Relaxed structures: CoNi3

One point defect at a time was put into CoNi3: Ni vacancy; H interstitial. The perfect cell has 32 atoms. Its lattice was held, and the atoms relaxed.

A neutral Ni vacancy in CoNi3 (Pm-3m), 32-atom cell, spin-polarized, relaxed in r2SCAN (VASP) (doubtful: the cells may be in different spin or electronic states, so their differences needn't come from the stated change):
{"group": "P4/mmm", "cell": {"a": 6.97, "c": 6.97}, "sites": [["Co", "4j", 0.2412, 0.2412, 0], ["Co", "4k", 0.2505, 0.2505, 0.5], ["Ni", "1b", 0, 0, 0.5], ["Ni", "1c", 0.5, 0.5, 0], ["Ni", "1d", 0.5, 0.5, 0.5], ["Ni", "2e", 0, 0.5, 0.5], ["Ni", "2f", 0, 0.5, 0], ["Ni", "8s", 0, 0.2492, 0.2495], ["Ni", "8t", 0.2502, 0.5, 0.2463]]}

A neutral Ni vacancy in CoNi3 (Pm-3m), 32-atom cell, spin-polarized, relaxed in PBEsol (VASP):
{"group": "P4/mmm", "cell": {"a": 6.927, "c": 6.927}, "sites": [["Co", "4j", 0.2457, 0.2457, 0], ["Co", "4k", 0.2497, 0.2497, 0.5], ["Ni", "1b", 0, 0, 0.5], ["Ni", "1c", 0.5, 0.5, 0], ["Ni", "1d", 0.5, 0.5, 0.5], ["Ni", "2e", 0, 0.5, 0.5], ["Ni", "2f", 0, 0.5, 0], ["Ni", "8s", 0, 0.2479, 0.2477], ["Ni", "8t", 0.2495, 0.5, 0.2494]]}

A neutral H interstitial in CoNi3 (Pm-3m), 32-atom cell, spin-polarized, relaxed in r2SCAN (VASP):
{"group": "Pm-3m", "cell": {"a": 6.97}, "sites": [["Co", "8g", 0.2511, 0.2511, 0.2511], ["H", "1a", 0, 0, 0], ["Ni", "6e", 0, 0, 0.2565], ["Ni", "6f", 0.2489, 0.5, 0.5], ["Ni", "12h", 0, 0.2509, 0.5]]}

A neutral H interstitial in CoNi3 (Pm-3m), 32-atom cell, spin-polarized, relaxed in PBEsol (VASP):
{"group": "Pm-3m", "cell": {"a": 6.927}, "sites": [["Co", "8g", 0.2511, 0.2511, 0.2511], ["H", "1a", 0, 0, 0], ["Ni", "6e", 0, 0, 0.2555], ["Ni", "6f", 0.2502, 0.5, 0.5], ["Ni", "12h", 0, 0.251, 0.5]]}
